Si3GeTa2 (F222)

This crystal was modelled from Si3GeSn2 (F222; itself made from Sn by substitution) by replacing Sn by Ta.

Our DFT code relaxed the cell in r2SCAN, with our DFT code's soft PAW datasets, plane waves to 500 eV, Gaussian smearing of 0.1 eV. A copy was also relaxed with PBE (our DFT code).

Computing times, on virtual CPUs of a shared Intel Xeon (Granite Rapids) server
Method | k-points | One run
r2SCAN (our DFT code) | 13×13×13 | 3.9 min on 2 CPUs
r2SCAN (VASP) | 13×13×13 | not given
PBE (our DFT code) | 13×13×13 | 2.7 min on 2 CPUs
One run is the wall time to compute the 6-atom cell from scratch, at fixed geometry with those k-points, plus any analysis of its bands, orbitals and charges, which differs between methods.

The cell's proportions changed by 68% as it relaxed. A machine-learned potential finds that this structure, once disturbed, distorts and gains at least 179 meV per atom. The density of states is a broadened average over interpolated bands, and can be 20% or more from the value at the Fermi level itself.

data_Si3GeTa2
_symmetry_space_group_name_H-M 'F222'
_symmetry_Int_Tables_number 22
_cell_length_a 3.14
_cell_length_b 4.892
_cell_length_c 25.509
_cell_angle_alpha 90
_cell_angle_beta 90
_cell_angle_gamma 90
loop_
_atom_site_label
_atom_site_fract_x
_atom_site_fract_y
_atom_site_fract_z
Si1 0.25 0.25 0.0765
Si2 0 0 0.5
Ge1 0.25 0.25 0.75
Ta1 0 0 0.1598

Property | Method and value
Formation energy (eV/atom) | r2SCAN gives 0.297, PBE gives 0.210
Volume per atom (Å³) | r2SCAN gives 16.33, PBE gives 16.57
Density of states at E_F (states/eV per atom) | r2SCAN gives 0.54, PBE gives 0.60

It has no band gap in r2SCAN. The machine-learned potential MACE-MPA-0 has no result, as it relaxes the crystal to another structure.

In r2SCAN it is unstable against its elements.